Relaxed structures: Ag3AlGa2S6

A uniaxial stress strained Ag3AlGa2S6 along [11-20]. Positive strain is tensile. Indices refer to the conventional cell of the ordered crystal (P31c). On the hexagonal axes of the simpler crystal in which Al and Ga aren't told apart, [11-20] is of the type <10-10>. The atoms and the rest of the lattice relaxed, so that the only stress is the imposed one.

Ag3AlGa2S6 (P31c), relaxed in r2SCAN (VASP):
{"group": "P31c", "cell": {"a": 6.149, "c": 13.684}, "sites": [["Ag", "6c", 0.0057, 0.6678, 0.9964], ["Al", "2b", "1/3", "2/3", 0.2243], ["Ga", "2a", 0, 0, 0.2301], ["Ga", "2b", "1/3", "2/3", 0.7303], ["S", "6c", 0.0037, 0.337, 0.1232], ["S", "6c", 0.0059, 0.6668, 0.3195]]}

Ag3AlGa2S6 (P31c), +0.8% uniaxial strain along [11-20], relaxed in r2SCAN (VASP):
{"group": "Cc", "cell": {"a": 6.199, "b": 10.607, "c": 13.671, "beta": 90.26}, "sites": [["Ag", "4a", 0.0083, 0.0022, 0.5035], ["Ag", "4a", 0.0115, 0.3312, 0.504], ["Ag", "4a", 0.4984, 0.1664, 0.5032], ["Al", "4a", 0.1651, 0.1666, 0.2757], ["Ga", "4a", 0.1673, 0.4998, 0.7698], ["Ga", "4a", 0.1679, 0.1666, 0.7695], ["S", "4a", 0.0011, 0.0028, 0.1805], ["S", "4a", 0.0016, 0.3307, 0.1804], ["S", "4a", 0.3267, 0.3317, 0.3769], ["S", "4a", 0.327, 0.0017, 0.377], ["S", "4a", 0.3331, 0.3333, 0.8768], ["S", "4a", 0.492, 0.1667, 0.1809]]}

Ag3AlGa2S6 (P31c), +1.6% uniaxial strain along [11-20], relaxed in r2SCAN (VASP):
{"group": "Cc", "cell": {"a": 6.248, "b": 10.566, "c": 13.655, "beta": 90.7}, "sites": [["Ag", "4a", 0.4801, 0.1676, 0.9952], ["Ag", "4a", 0.4838, 0.5, 0.4964], ["Ag", "4a", 0.4923, 0.1665, 0.4974], ["Al", "4a", 0.3368, 0.3335, 0.2241], ["Ga", "4a", 0.3314, 0.3332, 0.731], ["Ga", "4a", 0.3326, 0, 0.7303], ["S", "4a", 0.0009, 0.3307, 0.82], ["S", "4a", 0.0018, 0.0024, 0.8196], ["S", "4a", 0.0113, 0.3334, 0.3187], ["S", "4a", 0.1714, 0.1667, 0.6235], ["S", "4a", 0.1785, 0.4984, 0.1229], ["S", "4a", 0.1792, 0.1683, 0.1228]]}

Ag3AlGa2S6 (P31c), +1.6% uniaxial strain along [11-20], relaxed in PBEsol (VASP):
{"group": "Cc", "cell": {"a": 6.21, "b": 10.519, "c": 13.451, "beta": 90.43}, "sites": [["Ag", "4a", 0.0028, 0.3334, 0.0014], ["Ag", "4a", 0.0098, 0.0019, 0.502], ["Ag", "4a", 0.0113, 0.3313, 0.5026], ["Al", "4a", 0.165, 0.1666, 0.2768], ["Ga", "4a", 0.1676, 0.5, 0.2692], ["Ga", "4a", 0.1681, 0.1666, 0.7689], ["S", "4a", 0.0004, 0.0029, 0.1794], ["S", "4a", 0.001, 0.3304, 0.1792], ["S", "4a", 0.3257, 0.3323, 0.3799], ["S", "4a", 0.3263, 0.0011, 0.3798], ["S", "4a", 0.3313, 0.3333, 0.8792], ["S", "4a", 0.4905, 0.1667, 0.18]]}

Ag3AlGa2S6 (P31c), +2.4% uniaxial strain along [11-20], relaxed in r2SCAN (VASP):
{"group": "Cc", "cell": {"a": 6.297, "b": 10.528, "c": 13.642, "beta": 91.12}, "sites": [["Ag", "4a", 0.4769, 0.165, 0.9942], ["Ag", "4a", 0.4783, 0.4954, 0.4962], ["Ag", "4a", 0.4828, 0.1682, 0.498], ["Al", "4a", 0.3379, 0.3335, 0.2237], ["Ga", "4a", 0.3279, 0.3333, 0.732], ["Ga", "4a", 0.331, 0.0001, 0.7307], ["S", "4a", 0.0018, 0.3309, 0.8206], ["S", "4a", 0.0035, 0.0023, 0.8197], ["S", "4a", 0.0138, 0.3332, 0.3181], ["S", "4a", 0.1755, 0.1668, 0.624], ["S", "4a", 0.1842, 0.4985, 0.1225], ["S", "4a", 0.1863, 0.168, 0.1221]]}

Ag3AlGa2S6 (P31c), +2.4% uniaxial strain along [11-20], relaxed in PBEsol (VASP):
{"group": "Cc", "cell": {"a": 6.259, "b": 10.485, "c": 13.43, "beta": 90.74}, "sites": [["Ag", "4a", 0.009, 0.3329, 0.0008], ["Ag", "4a", 0.0132, 0.0001, 0.0018], ["Ag", "4a", 0.0142, 0.3324, 0.503], ["Al", "4a", 0.1644, 0.1666, 0.277], ["Ga", "4a", 0.1689, 0.4999, 0.269], ["Ga", "4a", 0.1701, 0.1666, 0.7685], ["S", "4a", 0.0001, 0.3305, 0.1789], ["S", "4a", 0.3211, 0.3323, 0.3803], ["S", "4a", 0.3223, 0.001, 0.3801], ["S", "4a", 0.3285, 0.3333, 0.8791], ["S", "4a", 0.4889, 0.1667, 0.1805], ["S", "4a", 0.4992, 0.4973, 0.6794]]}

Ag3AlGa2S6 (P31c), +2.4% uniaxial strain along [11-20], other dimensions held, relaxed in r2SCAN (VASP):
{"group": "Cc", "cell": {"a": 6.297, "b": 10.651, "c": 13.687, "beta": 90.0}, "sites": [["Ag", "4a", 0.0147, 0.0016, 0.9964], ["Ag", "4a", 0.0206, 0.3305, 0.9949], ["Ag", "4a", 0.4999, 0.1674, 0.9979], ["Al", "4a", 0.1641, 0.1669, 0.2241], ["Ga", "4a", 0.1692, 0.4993, 0.7301], ["Ga", "4a", 0.1716, 0.1663, 0.7313], ["S", "4a", 0.0013, 0.0026, 0.3191], ["S", "4a", 0.0027, 0.3313, 0.3198], ["S", "4a", 0.3179, 0.3319, 0.1231], ["S", "4a", 0.319, 0.0022, 0.1232], ["S", "4a", 0.3267, 0.3329, 0.6236], ["S", "4a", 0.4922, 0.1672, 0.318]]}

Ag3AlGa2S6 (P31c), +2.4% uniaxial strain along [11-20], other dimensions held, relaxed in PBEsol (VASP):
{"group": "Cc", "cell": {"a": 6.259, "b": 10.587, "c": 13.492, "beta": 90.0}, "sites": [["Ag", "4a", 0.0107, 0.004, 0.9981], ["Ag", "4a", 0.0123, 0.3287, 0.9973], ["Ag", "4a", 0.4962, 0.1669, 0.9989], ["Al", "4a", 0.1656, 0.1666, 0.2231], ["Ga", "4a", 0.1691, 0.4999, 0.2311], ["Ga", "4a", 0.1699, 0.1666, 0.7311], ["S", "4a", 0.0025, 0.0027, 0.3203], ["S", "4a", 0.003, 0.3305, 0.3206], ["S", "4a", 0.3236, 0.3323, 0.1203], ["S", "4a", 0.3244, 0.0012, 0.1204], ["S", "4a", 0.3298, 0.3333, 0.621], ["S", "4a", 0.4928, 0.1667, 0.3195]]}
